Monoclinic LaCoB2 from first principles

LaCoB2 was modelled from LaCoC2 (Cc) by replacing C by B.

Structure relaxed by r2SCAN in our DFT code. Relaxed separately: PBEsol (our DFT code) and the machine-learned potential MACE-MPA-0.

Computing times, on virtual CPUs of a shared AMD EPYC server
Method | k-points | One run
r2SCAN (our DFT code) | 10×10×5 | 2.1 min on 1 CPU
r2SCAN (VASP) | 10×10×5 | not given
PBEsol (our DFT code) | 10×10×5 | 76 s on 1 CPU
HLE17 (VASP) | 10×10×5 | not given
HSE06 (our DFT code) | 10×10×5 | 94 s on 8 CPUs
HISS+SOC (our DFT code) | 6×6×3 | 6.3 min on 6 CPUs
MACE-MPA-0 | n/a | under 1 s on 1 CPU
PBEsol+DMFT (w2dynamics) | 8×8×6 | not given
One run is the wall time to compute the 8-atom cell from scratch, at fixed geometry with those k-points, plus any analysis of its bands, orbitals and charges, which differs between methods. DMFT's k-points and times are for primitive cells, which can have fewer atoms, and one run covers its bands and all the iterations of its loop.

The properties listed below are for a state with no moment on Co.

data_LaCoB2
_symmetry_space_group_name_H-M 'Cc'
_symmetry_Int_Tables_number 9
_cell_length_a 5.76
_cell_length_b 5.76
_cell_length_c 7.433
_cell_angle_alpha 90
_cell_angle_beta 101.92
_cell_angle_gamma 90
loop_
_atom_site_label
_atom_site_fract_x
_atom_site_fract_y
_atom_site_fract_z
B1 0.1848 0.6937 0.2411
B2 0.0112 0.5586 0.0668
Co1 0.4341 0.0713 0.7958
La1 0.4978 0.5665 0.0086

Formation energy (eV/atom): r2SCAN gives −0.209, PBEsol gives −0.208, MACE-MPA-0 gives −0.263
Volume per atom (Å³): r2SCAN gives 15.08, PBEsol gives 14.62, MACE-MPA-0 gives 14.61
Bulk modulus (GPa): MACE-MPA-0 gives 130

It has no band gap in r2SCAN. Dynamical mean-field theory (PBEsol+DMFT in w2dynamics; U = 7.3 eV and J = 0.88 eV on Co d; no 4f states) describes the paramagnet at 600 K. Such results depend on U and J. The paramagnet is a Fermi liquid. It has a mass enhancement of 1.3 and no large unscreened d moment.

At 0 K, MACE-MPA-0 finds no imaginary vibration in a supercell of 32 atoms.